Orthorhombic Ca4AgTiN2 from first principles

Ca4AgTiN2 was derived from Ca4AgSnN2 (Amm2) by replacing Sn by Ti.

How was it computed?
Structure relaxed by r2SCAN in the program VASP. Also run on that structure: SOGGA (VASP). Relaxed separately: PBEsol (VASP) and the machine-learned potential MACE-MPA-0.

Computing times, on virtual CPUs of a shared Intel Xeon server
Method | k-points | One run
r2SCAN (VASP) | 10×8×10 | 9 min on 16 CPUs
PBEsol (VASP) | 10×8×10 | 4 min on 12 CPUs
SOGGA (VASP) | 10×8×10 | 8 min on 6 CPUs
MACE-MPA-0 | n/a | under 1 s on 1 CPU
One run is the wall time to compute the 8-atom cell from scratch, at fixed geometry with those k-points, plus any analysis of its bands, orbitals and charges, which differs between methods.

A machine-learned potential finds that this structure, once disturbed, distorts and gains at least 35 meV per atom. SOGGA is a GGA for solids, which keeps the gradient expansion to second order. The density of states is a broadened average over interpolated bands, and can be 20% or more from the value at the Fermi level itself. The spins were started parallel, and another order may lie lower.

Where are the atoms?
The crystal is orthorhombic (Amm2). Its primitive cell in POSCAR format:
Ca4AgTiN2
1.0
0 -3.4717 0
0 0 -4.9342
10.1912 1.7358 0
N Ca Ag Ti
2 4 1 1
Direct
0.4188 0 0.8376
0.0208 0.5 0.0416
0.9998 0 0.9997
0.84 0 0.6801
0.5987 0.5 0.1974
0.4379 0.5 0.8758
0.1887 0 0.3774
0.2449 0.5 0.4899

What does the calculation predict?
Method | Formation energy (eV/atom) | Spin moment per atom (μB) | Volume per atom (Å³) | Density of states at E_F (states/eV per atom)
r2SCAN | −0.457 | 0.39 | 21.82 | 0.31
PBEsol | −0.386 | 0.38 | 20.82 | 0.49
MACE-MPA-0 | −0.374 | n/a | 21.82 | n/a
SOGGA | n/a | 0.38 | n/a | 0.48

It has no band gap in r2SCAN. PBEsol+DMFT in the program w2dynamics has no result, as its moments came out too far above those with which the cell was relaxed.

What is known of its stability?
At 0 K, MACE-MPA-0 finds it unstable, with imaginary vibration at the zone centre (down to 34i cm⁻¹).